Cs2HgGeSe4 (I-4)

This crystal was derived from Rb2HgGeSe4 (I-4) by replacing Rb by Cs.

Method
r2SCAN: meta-GGA DFT (our DFT code), gave the structure
HSE06: hybrid DFT (our DFT code), at the r2SCAN geometry
PBEsol: plane-wave DFT (our DFT code), relaxed for itself
PET-OMAD-S: machine-learned potential, relaxed for itself

Computing times, on virtual CPUs of a shared AMD EPYC server
Method | k-points | One run
r2SCAN (our DFT code) | 5×5×5 | 96 s on 1 CPU
PBEsol (our DFT code) | 5×5×5 | 67 s on 1 CPU
HLE17 (VASP) | 5×5×5 | not given
HSE06 (our DFT code) | 3×3×3 | 41 s on 2 CPUs
B3LYP (our DFT code) | 3×3×3 | 44 s on 2 CPUs
PET-OMAD-S | n/a | under 1 s on 1 CPU
One run is the wall time to compute the 8-atom cell from scratch, at fixed geometry with those k-points, plus any analysis of its bands, orbitals and charges, which differs between methods.

Spin-orbit coupling is left out of the properties listed below, though the crystal holds Hg.

Structure
The crystal is tetragonal, I-4 (No. 82), with a = 7.954 Å, c = 8.801 Å. Its sites are Ge 2c (0, 1/2, 1/4); Se 8g (0.220, 0.361, 0.117); Cs 2a (0, 0, 0), 2d (1/2, 0, 1/4); Hg 2b (0, 0, 1/2). Hg has 4 Se at 2.69 Å; Ge has 4 Se at 2.38 Å.

Properties
Band gap (eV): r2SCAN gives 1.43, HSE06 gives 1.88, PBEsol gives 1.07
Formation energy (eV/atom): r2SCAN gives −0.843, PBEsol gives −0.707, PET-OMAD-S gives −0.706
Volume per atom (Å³): r2SCAN gives 34.80, PBEsol gives 33.51, PET-OMAD-S gives 33.43
Bulk modulus (GPa): PBEsol gives 22, PET-OMAD-S gives 21
Harmonic-mean electron mass (m_e): r2SCAN gives 0.400, PBEsol gives 0.314
Harmonic-mean hole mass (m_e): r2SCAN gives 1.04, PBEsol gives 0.78
Mean electronic permittivity: r2SCAN gives 5.70

In r2SCAN the gap is direct; the valence edge is mainly Se p. HLE17 in the program VASP disagrees on the harmonic-mean hole mass, giving 1.68 m_e.

Stability
At 0 K, r2SCAN finds a vibration that is very soft or unstable, though local-orbital LDA in the program CP2K finds no imaginary vibration at the zone centre.